Orthorhombic CuAg3In3Sn from first principles

CuAg3In3Sn was modelled from Cu4In3Sn (Pmm2; itself made from Au4In3Sn by substitution) by replacing 75% of the Cu by Ag in an ordered pattern.

VASP relaxed the cell in PBE, with PBE PAW potentials (Cu, Ag, In_d, Sn_d), a 500 eV cutoff, Gaussian smearing of 0.1 eV. A copy was also relaxed with the machine-learned potential PET-OMat-S.

Computing times, on virtual CPUs of a shared server
Method | k-points | One run
PBE (VASP) | 11×9×4 | 2.5 min on 4 CPUs
PET-OMat-S | n/a | under 1 s on 1 CPU
One run is the wall time to compute the 8-atom cell from scratch, at fixed geometry with those k-points, plus any analysis of its bands, orbitals and charges, which differs between methods.

The density of states is a broadened average over interpolated bands, and can be 20% or more from the value at the Fermi level itself. The k-mesh alone can make changes of about 3% in the density of states, so its trend here is hardly resolved.

The crystal is orthorhombic (Pmm2). Its primitive cell in fractional coordinates:
a, b, c = 3.583, 4.48, 10.567 Å; α, β, γ = 90°, 90°, 90°
Cu 0.5 0.5 0.0781
Ag 0 0.5 0.5841
Ag 0 0 0.4161
Ag 0.5 0 0.9274
In 0 0.5 0.8595
In 0 0 0.1445
In 0.5 0 0.6547
Sn 0.5 0.5 0.3356

At 0 K, PET-OMat-S finds almost no stiffness against one strain. Its PBE energy of mixing from Cu4In3Sn and Ag4In3Sn in the Pmm2 structure is +15 meV/atom.

Property | Method and value
Formation energy (eV/atom) | PBE gives 0.016, PET-OMat-S gives 0.008
Volume per atom (Å³) | PBE gives 21.21, PET-OMat-S gives 21.12
Density of states within 0.4 eV of E_F (states/eV per atom) | PBE gives 0.34

It has no band gap in PBE.